Computed properties of Mg2Cu3ZnS6 (P2/m)

This crystal was modelled from Mg2Cd3ZnO6 (P2/m; itself made from Mg2ZnO3 by substitution) by replacing O by S, then replacing Cd by Cu.

VASP relaxed the cell in r2SCAN, with PBE PAW potentials (Mg, S, Cu, Zn), a 500 eV cutoff, Gaussian smearing of 0.1 eV. A copy was also relaxed with PBEsol (GPAW).

Computing times, on virtual CPUs of a shared Intel Xeon server
Method | k-points | One run
r2SCAN (VASP) | 5×8×3 | not given
r2SCAN (GPAW) | 5×8×3 | 9.3 min on 8 CPUs
PBEsol (GPAW) | 5×8×3 | 4.2 min on 6 CPUs
r2SCAN+D3(BJ) (VASP) | 5×8×3 | not given
One run is the wall time to compute the 12-atom cell from scratch, at fixed geometry with those k-points, plus any analysis of its bands, orbitals and charges, which differs between methods.

A machine-learned potential finds that this structure, once disturbed, distorts and gains at least 18 meV per atom. The formation energy's elemental references include the S8 molecule. The density of states is a broadened average over interpolated bands, and can be 20% or more from the value at the Fermi level itself.

The crystal is monoclinic (P2/m). Its primitive cell in JSON:
{"lattice_angstrom": [[0.0656, 0.0, -6.2304], [0.0, -3.5268, 0.0], [-8.7726, 0.0, 0.1339]], "species": ["S", "S", "S", "S", "S", "S", "Mg", "Mg", "Zn", "Cu", "Cu", "Cu"], "fractional": [[0.2049, 0.5, 0.1838], [0.2955, 0.0, 0.8553], [0.0, 0.0, 0.5], [0.7045, 0.0, 0.1447], [0.7951, 0.5, 0.8162], [0.5, 0.5, 0.5], [0.16, 0.5, 0.6714], [0.84, 0.5, 0.3286], [0.5, 0.5, 0.0], [0.3259, 0.0, 0.3423], [0.0, 0.0, 0.0], [0.6741, 0.0, 0.6577]]}

Property | Method and value
Formation energy (eV/atom) | r2SCAN gives −0.726, PBEsol gives −0.629
Volume per atom (Å³) | r2SCAN gives 16.06, PBEsol gives 15.61
Density of states within 0.4 eV of E_F (states/eV per atom) | r2SCAN gives 0.34, PBEsol gives 0.35

It has no band gap in r2SCAN, and the states at the Fermi level are mainly S p and Cu d.

At 0 K, the machine-learned potential PET-OMAD-S finds it unstable against strain.